Crystal record: CeZnCuO4 (I4mm)

This crystal was derived from CeCdCuO4 (I4mm; itself made from Nd2CuO4 by substitution) by replacing Cd by Zn.

Method
We optimised the atoms and lattice with plane-wave r2SCAN in VASP, keeping the symmetry. For comparison we relaxed it with PBEsol (VASP) and the machine-learned potential SevenNet-0.

Computing times, on virtual CPUs of a shared Intel Xeon server
Method | k-points | One run
r2SCAN (VASP) | 9×9×9 | 5.6 min on 2 CPUs
PBEsol (VASP) | 9×9×9 | 2.6 min on 2 CPUs
LAK (VASP) | 9×9×9 | 15 min on 1 CPU
SevenNet-0 | n/a | under 1 s on 1 CPU
One run is the wall time to compute the 7-atom cell from scratch, at fixed geometry with those k-points, plus any analysis of its bands, orbitals and charges, which differs between methods.

A machine-learned potential finds that this structure, once disturbed, distorts and gains at least 67 meV per atom. The density of states is a broadened average over interpolated bands, and can be 20% or more from the value at the Fermi level itself.

Structure
data_CeZnCuO4
_symmetry_space_group_name_H-M 'I4mm'
_symmetry_Int_Tables_number 107
_cell_length_a 3.835
_cell_length_b 3.835
_cell_length_c 11.429
_cell_angle_alpha 90
_cell_angle_beta 90
_cell_angle_gamma 90
loop_
_atom_site_label
_atom_site_fract_x
_atom_site_fract_y
_atom_site_fract_z
O1 0 0.5 0.2423
O2 0 0.5 0.4849
Cu1 0 0 0.0094
Zn1 0 0 0.6815
Ce1 0 0 0.3548

Properties
Method | Formation energy (eV/atom) | Volume per atom (Å³) | Density of states at E_F (states/eV per atom)
r2SCAN | −2.063 | 12.01 | 0.13
PBEsol | −1.890 | 11.89 | 0.16
SevenNet-0 | −1.870 | 12.44 | n/a

It has no band gap in r2SCAN, and the states at the Fermi level are mainly Cu d and O p.

Stability
At 0 K, SevenNet-0 finds it unstable against strain.